Triclinic Zn4Sn4PNAs6 from first principles

This crystal was modelled from Zn2Sn2PAs3 (C2) by replacing 50% of the P by N in an ordered pattern.

VASP relaxed the cell in PBEsol, with PBE PAW potentials (N, P, Zn, As, Sn_d), a 520 eV cutoff, Gaussian smearing of 0.02 eV. A copy was also relaxed with the machine-learned potential PET-OMat-S.

Computing times, on virtual CPUs of a shared AMD EPYC server
Method | k-points | One run
PBEsol (VASP) | 4×4×3 | 4.5 min on 6 CPUs
r2SCAN (VASP) | 4×4×3 | 11 min on 8 CPUs
MN15 (VASP) | 2×2×2 | 14 min on 16 CPUs
HSE06 (VASP) | 2×2×2 | 5.2 min on 16 CPUs
PET-OMat-S | n/a | under 1 s on 1 CPU
One run is the wall time to compute the 16-atom cell from scratch, at fixed geometry with those k-points, plus any analysis of its bands, orbitals and charges, which differs between methods.

The formation energy's elemental references include orthorhombic P.

Property | PBEsol | PET-OMat-S
Formation energy (eV/atom) | −0.090 | −0.115
Volume per atom (Å³) | 22.91 | 23.98
Bulk modulus (GPa) | n/a | 58

It has no band gap in PBEsol.

At 0 K, PET-OMat-S finds no imaginary vibration at the zone centre. Its PBEsol energy of mixing from Zn2Sn2PAs3 and Zn2Sn2NAs3 in the C2 structure is +14 meV/atom.

The crystal is triclinic (P1). Its primitive cell in extended XYZ format, in Å:
16
Lattice="6.3021 -2.8556 -0.0089 3.7941 2.857 5.0815 -2.5114 -5.7173 5.0941" pbc="T T T"
N 5.063 -1.437 2.561
P 2.533 -1.633 7.611
Zn 5.627 -2.642 4.119
Zn 3.132 -2.915 9.447
Zn 1.869 -2.87 5.759
Zn 4.525 -2.66 1.019
As 3.817 -4.214 5.084
As 3.739 1.5 5.076
As 4.985 -4.417 9.122
As 1.174 -1.433 3.92
As 0.061 -4.418 6.229
As 6.468 -1.433 6.152
Sn 4.275 -5.944 7.099
Sn 4.419 -0.1 6.988
Sn 3.34 -0.219 3.114
Sn 6.937 -2.968 8.204